Relaxed structures: Ge2Si9C

In Ge2Si9C, every Si atom was replaced by Sn or Pb. Each began in the structure of Ge2Si9C, and the atoms and the lattice relaxed within its symmetry.

Ge2Si9C (P3m1), relaxed in PBEsol (VASP):
{"group": "P3m1", "cell": {"a": 3.754, "c": 18.493}, "sites": [["C", "1a", 0, 0, 0.2543], ["Ge", "1a", 0, 0, 0.7493], ["Ge", "1c", "2/3", "1/3", 0.0521], ["Si", "1a", 0, 0, 0.3576], ["Si", "1a", 0, 0, 0.8786], ["Si", "1b", "1/3", "2/3", 0.0991], ["Si", "1b", "1/3", "2/3", 0.2254], ["Si", "1b", "1/3", "2/3", 0.5751], ["Si", "1b", "1/3", "2/3", 0.7017], ["Si", "1c", "2/3", "1/3", 0.4036], ["Si", "1c", "2/3", "1/3", 0.5304], ["Si", "1c", "2/3", "1/3", 0.9228]]}

Ge2Sn9C (P3m1), relaxed in PBEsol (VASP):
{"group": "P3m1", "cell": {"a": 4.344, "c": 21.694}, "sites": [["C", "1a", 0, 0, 0.2471], ["Ge", "1a", 0, 0, 0.7541], ["Ge", "1c", "2/3", "1/3", 0.0508], ["Sn", "1a", 0, 0, 0.3477], ["Sn", "1a", 0, 0, 0.8756], ["Sn", "1b", "1/3", "2/3", 0.0918], ["Sn", "1b", "1/3", "2/3", 0.2237], ["Sn", "1b", "1/3", "2/3", 0.5833], ["Sn", "1b", "1/3", "2/3", 0.7135], ["Sn", "1c", "2/3", "1/3", 0.4023], ["Sn", "1c", "2/3", "1/3", 0.531], ["Sn", "1c", "2/3", "1/3", 0.9291]]}
